Relaxed structures: NbWMo

Films of NbWMo with (100) faces were cut to different thicknesses. Each has the bulk's composition, and bare surfaces. Indices refer to the conventional cell of the ordered crystal (Fmm2). The in-plane lattice was held at the bulk's, and all atoms relaxed.

NbWMo (Fmm2), relaxed in PBEsol (VASP):
{"group": "Fmm2", "cell": {"a": 3.175, "b": 4.509, "c": 13.475}, "sites": [["Mo", "4a", 0, 0, 0.6642], ["Nb", "4a", 0, 0, 0.3329], ["W", "4a", 0, 0, 0.0029]]}

The (100) surface of NbWMo (Fmm2), 4.8 Å film, relaxed in PBEsol (VASP):
9
Lattice="7.1048 0.0006 0 -1.4314 4.2761 0 0 0 16.1748" pbc="T T F"
Mo 1.795 0.601 6.636
Nb 3.536 3.561 6.573
W -0.392 2.246 6.705
Nb 4.26 1.426 8.087
Mo 1.574 2.904 8.087
W 5.551 4.236 8.087
Mo 1.795 0.601 9.539
W -0.392 2.246 9.47
Nb 3.536 3.561 9.602

The (100) surface of NbWMo (Fmm2), 6.3 Å film, relaxed in PBEsol (VASP):
12
Lattice="7.1048 0.0006 0 -1.4314 4.2761 0 0 0 17.7622" pbc="T T F"
Nb 3.737 3.628 6.46
Mo 2.089 0.699 6.697
W 6.275 2.1 6.704
Mo 1.381 2.84 7.971
W 0.058 0.019 8.07
Nb 4.197 1.405 8.081
W -0.658 2.157 9.693
Nb 3.482 3.543 9.681
Mo 2.097 0.702 9.791
Mo 1.373 2.837 11.065
W 5.559 4.238 11.058
Nb 4.452 1.49 11.302

The (100) surface of NbWMo (Fmm2), 7.9 Å film, relaxed in PBEsol (VASP):
15
Lattice="7.1048 0.0006 0 -1.4314 4.2761 0 0 0 19.3496" pbc="T T F"
Nb 3.546 3.565 6.534
Mo 1.833 0.613 6.618
W -0.456 2.225 6.676
Nb 4.262 1.427 8.027
Mo 1.457 2.865 8.081
W 5.653 4.27 8.104
Mo 2.105 0.705 9.675
W -0.659 2.157 9.675
Nb 3.531 3.56 9.675
W 5.653 4.27 11.246
Nb 4.262 1.427 11.323
Mo 1.457 2.865 11.269
Mo 1.833 0.613 12.731
W -0.456 2.225 12.673
Nb 3.546 3.565 12.816
